Computed properties of SbB2N3 (P-3m1)

SbB2N3 was built from AlB2N3 (P-3m1; itself made from BN by substitution) by replacing Al by Sb.

Method
rev-vdW-DF2: plane-wave DFT (VASP), gave the structure

Computing times, on virtual CPUs of a shared server
Method | k-points | One run
rev-vdW-DF2 (VASP) | 15×15×2 | 3.3 min on 4 CPUs
r2SCAN+rVV10 (VASP) | 15×15×2 | 23 min on 2 CPUs
One run is the wall time to compute the 12-atom cell from scratch, at fixed geometry with those k-points, plus any analysis of its bands, orbitals and charges, which differs between methods.

A machine-learned potential finds that this structure, once disturbed, distorts and gains at least 719 meV per atom.

Properties
Property | rev-vdW-DF2
Band gap (eV) | 0.51
Formation energy (eV/atom) | −0.001
Volume per atom (Å³) | 12.25

In rev-vdW-DF2 the gap is indirect; the valence edge is mainly N p; the conduction edge is mainly N p and Sb p.

Structure
The crystal is trigonal (P-3m1). Its primitive cell in extended XYZ format, in Å:
12
Lattice="2.7372 0 0 -1.3686 2.3705 0 0 0 22.6515" pbc="T T T"
B 0 0 4.964
B 0 0 1.655
B 0 0 20.996
B 0 0 17.688
N 1.369 0.79 1.655
N 0 1.58 4.96
N 1.369 0.79 9.907
N 0 1.58 12.744
N 1.369 0.79 17.692
N 0 1.58 20.996
Sb 0 0 13.99
Sb 0 0 8.662

B has 3 N at 1.58 Å; Sb has 3 N at 2.01 Å.